PtAu3Pd3Al (C2/c)

PtAu3Pd3Al was derived from Pt4Pd3Al (I4/mmm) by replacing 75% of the Pt by Ni in an ordered pattern, then replacing Ni by Au.

Method
We optimised the atoms and lattice with plane-wave PBEsol, keeping the symmetry. We then ran the hybrid HSE06 on the result. For comparison we relaxed it with the machine-learned potential PET-OMat-S and r2SCAN.

Computing times, on virtual CPUs of a shared AMD EPYC server
Method | k-points | One run
PBEsol | 6×6×6 | 67 s on 2 CPUs
r2SCAN | 6×6×6 | 87 s on 2 CPUs
HSE06 | 6×6×6 | 94 s on 16 CPUs
PET-OMat-S | n/a | under 1 s on 1 CPU
One run is the wall time to compute the 16-atom cell from scratch, at fixed geometry with those k-points, plus any analysis of its bands, orbitals and charges, which differs between methods.

HSE06 tends to make a metal's bands too wide and its moments too large, so a GGA is often nearer to measurement. The density of states is a broadened average over interpolated bands, and can be 20% or more from the value at the Fermi level itself.

Structure
The crystal is monoclinic, C2/c (No. 15), with a = 5.628 Å, b = 15.517 Å, c = 5.621 Å, β = 91.5°. Its sites are Al 4c (1/4, 1/4, 0); Pd 4d (1/4, 3/4, 0), 8f (0.245, 0.0012, 0.500); Au 4e (0, 0.1268, 1/4), 4e (0, 0.3751, 1/4), 4e (0, 0.6258, 1/4); Pt 4e (0, 0.1316, 3/4).

Properties
Property | PBEsol | HSE06 | PET-OMat-S | r2SCAN
Formation energy (eV/atom) | −0.316 | n/a | −0.313 | −0.314
Volume per atom (Å³) | 15.34 | n/a | 16.06 | 15.68
Bulk modulus (GPa) | 197 | n/a | 160 | 181
Density of states within 0.4 eV of E_F (states/eV per atom) | 0.44 | 0.28 | n/a | 0.40
Shear modulus (GPa) | 50 | n/a | 38 | 44
Debye temperature from elasticity (K) | 246 | n/a | 214 | 229
Highest phonon at Γ (cm⁻¹) | 240 | n/a | 221 | 232

It has no band gap in PBEsol. It has none in HSE06 either.

Stability
At 0 K, PBEsol finds no imaginary vibration at the zone centre.